Relaxed structures: Y6ZnSe5

One point defect at a time was put into Y6ZnSe5: Se vacancy (site 2 of 3); Zn-on-Se antisite (site 3 of 3); Y vacancy (site 1 of 2). The perfect cell has 36 atoms. Its lattice was held, and the atoms relaxed.

A neutral Se vacancy (site 2 of 3) in Y6ZnSe5 (C2/m), 36-atom cell, relaxed in r2SCAN:
35
Lattice="-1.1925 -6.1409 -6.6847 -1.1925 6.1409 -6.6847 9.4673 0 -6.6809" pbc="T T T"
Y 7.141 -4.167 -14.977
Y 3.528 -2 -14.99
Y -0.056 -0.021 -14.982
Y 7.009 -0.007 -14.988
Y 3.56 1.978 -14.995
Y 7.147 4.158 -14.98
Se 8.274 -2.035 -13.356
Zn -2.355 -0.021 -13.362
Zn 4.691 -0.021 -13.374
Se 8.262 2.033 -13.355
Y 5.849 -1.982 -11.752
Y 2.393 -0.021 -11.755
Y 5.856 1.974 -11.756
Y -1.191 -2 -11.746
Y -1.223 1.978 -11.741
Y 5.987 6.134 -11.744
Se 3.515 2.089 -10.056
Se 0.014 -4.052 -9.996
Se 7.094 -4.036 -10.024
Se 3.538 -2.1 -10.019
Se -0.014 0.022 -9.997
Se 7.094 -0.003 -10.024
Se -0.009 4.041 -10.033
Se 7.094 4.019 -10.024
Y 1.216 -1.975 -8.298
Y 4.635 0.014 -8.317
Y 1.215 2.02 -8.285
Se 2.361 -4.092 -6.683
Se 5.915 -2.035 -6.692
Zn 2.361 0.029 -6.683
Se 5.927 2.033 -6.693
Y 3.505 -1.975 -5.069
Y 3.506 2.02 -5.082
Y 0.087 0.014 -5.05
Se 4.735 0.022 -3.37

A neutral Se vacancy (site 2 of 3) in Y6ZnSe5 (C2/m), 36-atom cell, relaxed in PBEsol:
35
Lattice="-1.1729 -6.053 -6.5891 -1.1729 6.053 -6.5891 9.3297 0 -6.5884" pbc="T T T"
Y 7.018 -4.071 -14.784
Y 3.47 -2.004 -14.812
Y -0.019 -0.017 -14.793
Y 6.956 -0.002 -14.796
Y 3.494 1.988 -14.807
Y 7.023 4.065 -14.792
Zn -2.315 -0.022 -13.17
Zn 4.625 -0.022 -13.186
Se 1.155 2.013 -13.178
Se 8.153 2.008 -13.165
Y 5.79 -1.988 -11.563
Y 2.329 -0.017 -11.563
Y 5.795 1.982 -11.571
Y -1.16 -2.004 -11.544
Y -1.184 1.988 -11.549
Se 3.491 -6.028 -9.912
Se 0.018 -4.019 -9.851
Se 6.993 -3.993 -9.883
Se 3.491 -2.051 -9.881
Se -0.008 0.025 -9.855
Se 6.993 -0.001 -9.883
Se 3.465 2.034 -9.916
Se -0.008 4.002 -9.886
Se 6.993 3.98 -9.883
Y 1.183 -1.985 -8.206
Y 4.61 0.012 -8.221
Y 1.178 2.014 -8.196
Se -1.171 -2.004 -6.579
Se 5.827 -2.004 -6.599
Zn 2.328 0.026 -6.589
Se 5.833 2.008 -6.601
Y 3.473 -1.985 -4.971
Y 0.046 0.012 -4.957
Y 7.03 -0.002 -4.97
Y 3.478 2.014 -4.981

A neutral Zn-on-Se antisite (site 3 of 3) in Y6ZnSe5 (C2/m), 36-atom cell, relaxed in r2SCAN:
36
Lattice="-1.1925 -6.1409 -6.6847 -1.1925 6.1409 -6.6847 9.4673 0 -6.6809" pbc="T T T"
Y 4.801 -0.001 -18.432
Se 2.397 -0.006 -16.731
Y 7.138 -4.134 -15.012
Y 3.581 -1.97 -14.986
Y 7.021 -0.01 -14.998
Y 3.571 1.981 -14.986
Se 1.171 -2.013 -13.402
Zn 4.722 0.009 -13.367
Se 8.254 2.035 -13.388
Se 8.272 -2.013 -13.332
Se 1.189 2.035 -13.346
Y 5.862 -1.97 -11.748
Y 2.422 -0.01 -11.736
Y 5.872 1.981 -11.748
Zn -0.012 -4.053 -10.026
Se 7.092 -4.033 -10.032
Se 3.56 -2.096 -10.016
Se -0.012 0.019 -10.026
Se 7.046 -0.006 -10.003
Se 3.544 2.108 -10.017
Se -0.012 4.007 -10.026
Se 7.075 4.045 -10.034
Y 1.179 -2.045 -8.342
Y 8.319 -1.99 -8.313
Y 4.642 -0.001 -8.302
Y 1.201 1.996 -8.3
Se 5.914 -2.042 -6.682
Zn 2.34 -0.017 -6.686
Se 5.914 2.043 -6.682
Zn -1.172 6.124 -6.682
Y -0.033 -4.145 -5.068
Y 3.509 -1.99 -5.052
Y 0.031 0.03 -4.986
Y 3.497 2.007 -5.038
Y -0.011 4.096 -5.026
Y 2.33 0.03 -1.697

A neutral Zn-on-Se antisite (site 3 of 3) in Y6ZnSe5 (C2/m), 36-atom cell, relaxed in PBEsol:
36
Lattice="-1.1729 -6.053 -6.5891 -1.1729 6.053 -6.5891 9.3297 0 -6.5884" pbc="T T T"
Se 2.356 -0.001 -16.491
Y 6.993 -4.043 -14.803
Y 3.513 -1.975 -14.798
Y 6.96 -0.008 -14.812
Y 3.502 1.99 -14.794
Y 7.004 4.054 -14.809
Se 1.157 -1.993 -13.199
Se 8.155 -1.993 -13.156
Zn 4.656 0.009 -13.178
Se 1.168 2.005 -13.163
Se 8.144 2.005 -13.193
Y 5.798 -1.975 -11.557
Y 5.81 1.99 -11.561
Y 5.865 6.05 -11.554
Y 2.351 -0.008 -11.544
Zn -0.009 -4.014 -9.884
Se 6.988 -3.992 -9.889
Se 3.502 -2.053 -9.872
Se -0.009 0.007 -9.884
Se 6.956 -0.001 -9.864
Se 3.497 2.061 -9.877
Se -0.009 3.979 -9.884
Se 6.983 4 -9.894
Y 1.163 -2.024 -8.219
Y 4.619 -0.003 -8.212
Y 1.169 2.001 -8.208
Se 5.829 -2.011 -6.589
Zn 2.307 -0.009 -6.582
Se 5.829 2.013 -6.589
Zn -1.152 6.044 -6.596
Y -0.014 -4.052 -4.97
Y 3.48 -1.999 -4.957
Y 3.492 2.01 -4.964
Y -0.008 4.029 -4.959
Y -0.012 0.006 -4.92
Y 2.34 0.006 -1.669

A neutral Y vacancy (site 1 of 2) in Y6ZnSe5 (C2/m), 36-atom cell, relaxed in r2SCAN:
35
Lattice="-1.1925 -6.1409 -6.6847 -1.1925 6.1409 -6.6847 9.4673 0 -6.6809" pbc="T T T"
Y 4.813 0 -18.387
Y 7.132 -4.117 -14.97
Y 3.554 -2.024 -15.018
Y 3.554 2.024 -15.018
Y 7.132 4.117 -14.97
Se 8.265 -2.026 -13.352
Zn 4.756 0 -13.392
Se 8.265 2.026 -13.352
Y 2.506 0 -11.81
Y -1.265 -1.977 -11.728
Y 5.901 -2.018 -11.71
Y -1.265 1.977 -11.728
Y 5.901 2.018 -11.71
Se 0.103 0 -10.117
Se -0.019 -4.034 -10.025
Se 7.081 -4.047 -9.998
Se 3.528 -2.097 -10.033
Se 7.1 0 -10
Se 3.528 2.097 -10.033
Se -0.019 4.034 -10.025
Se 7.081 4.047 -9.998
Y 1.18 -1.959 -8.303
Y 4.646 0 -8.304
Y 1.18 1.959 -8.303
Se 2.345 -4.094 -6.692
Se 5.917 -2.036 -6.671
Zn 2.356 0 -6.681
Zn 9.456 0 -6.685
Se 5.917 2.036 -6.671
Se 2.345 4.094 -6.692
Y 3.502 -1.978 -5.066
Y 0.04 0 -5.084
Y 3.502 1.978 -5.066
Se 4.729 0 -3.338
Y 2.28 0 -1.62

A neutral Y vacancy (site 1 of 2) in Y6ZnSe5 (C2/m), 36-atom cell, relaxed in PBEsol:
35
Lattice="-1.1729 -6.053 -6.5891 -1.1729 6.053 -6.5891 9.3297 0 -6.5884" pbc="T T T"
Y 4.698 0 -18.115
Se 2.316 0 -16.467
Se 5.833 -2.003 -16.418
Se 5.833 2.003 -16.418
Y 7.008 -4.023 -14.782
Y 7.008 4.023 -14.782
Se 4.657 -4.044 -13.162
Se 8.13 -1.964 -13.191
Zn 4.745 0 -13.227
Se 8.13 1.964 -13.191
Se 4.657 4.044 -13.162
Y 2.426 0 -11.615
Y 5.848 -2.041 -11.509
Y 5.848 2.041 -11.509
Se 0.054 0 -9.952
Se -0.019 -3.99 -9.883
Se 3.48 -2.044 -9.897
Se 6.999 0 -9.86
Se 3.48 2.044 -9.897
Se -0.019 3.99 -9.883
Y 4.657 -4.015 -8.237
Y 1.151 -1.967 -8.213
Y 4.626 0 -8.208
Y 1.151 1.967 -8.213
Y 4.657 4.015 -8.237
Se 2.313 -4.037 -6.597
Zn 2.324 0 -6.585
Zn 9.317 0 -6.598
Se 2.313 4.037 -6.597
Y -0.049 -4.057 -4.967
Y 3.472 -1.988 -4.968
Y 0.006 0 -4.979
Y 3.472 1.988 -4.968
Y -0.049 4.057 -4.967
Y 2.288 0 -1.626
